Relaxed structures: Ag2S

Films of Ag2S with (100) faces were cut to different thicknesses. Each has the bulk's composition, and bare surfaces. The in-plane lattice was held at the bulk's, and all atoms relaxed.

The (100) surface of Ag2S (Cmcm), 4.6 Å film, relaxed in PBEsol (VASP):
12
Lattice="7.2099 0 0 0 6.9486 0 0 0 15.3245" pbc="T T F"
Ag 0 0 5.753
Ag 3.605 0 5.753
S 5.407 1.482 5.957
S 1.802 5.467 5.956
Ag 5.407 3.299 7.494
Ag 1.802 3.65 7.494
Ag 1.802 0.176 7.831
Ag 5.407 6.773 7.831
S 1.802 1.993 9.368
S 5.407 4.956 9.368
Ag 0 3.474 9.571
Ag 3.605 3.474 9.571

The (100) surface of Ag2S (Cmcm), 7.0 Å film, relaxed in PBEsol (VASP):
18
Lattice="7.2099 0 0 0 6.9486 0 0 0 17.6475" pbc="T T F"
S 1.802 5.608 5.769
Ag 3.694 6.864 6.412
Ag 7.121 6.864 6.412
Ag 1.802 3.476 6.753
Ag 5.407 4.014 6.794
S 5.407 1.453 6.864
Ag 1.802 5.915 8.368
S 1.802 1.828 8.543
Ag 0 3.474 8.824
Ag 3.605 3.474 8.824
S 5.407 5.121 9.104
Ag 5.407 1.034 9.28
S 1.802 5.496 10.783
Ag 1.802 2.935 10.853
Ag 5.407 3.473 10.894
Ag 0.089 0.085 11.235
Ag 3.516 0.085 11.235
S 5.407 1.341 11.879

The (100) surface of Ag2S (Cmcm), 9.3 Å film, relaxed in PBEsol (VASP):
24
Lattice="7.2099 0 0 0 6.9486 0 0 0 19.9705" pbc="T T F"
S 5.407 1.47 6.01
S 1.802 5.478 6.011
Ag 0 0 6.326
Ag 3.605 0 6.326
Ag 1.802 3.469 7.262
Ag 5.407 3.48 7.261
Ag 5.407 0.911 8.467
Ag 1.802 6.038 8.467
S 1.802 1.834 9.036
S 5.407 5.115 9.034
Ag 0 3.475 9.429
Ag 3.605 3.475 9.429
Ag 0 -0.001 10.542
Ag 3.605 -0.001 10.542
S 5.407 1.64 10.935
S 1.802 5.308 10.937
Ag 1.802 2.563 11.503
Ag 5.407 4.384 11.504
Ag 5.407 0.005 12.709
Ag 1.802 6.943 12.71
Ag 0 3.474 13.644
Ag 3.605 3.474 13.644
S 1.802 2.004 13.96
S 5.407 4.945 13.96
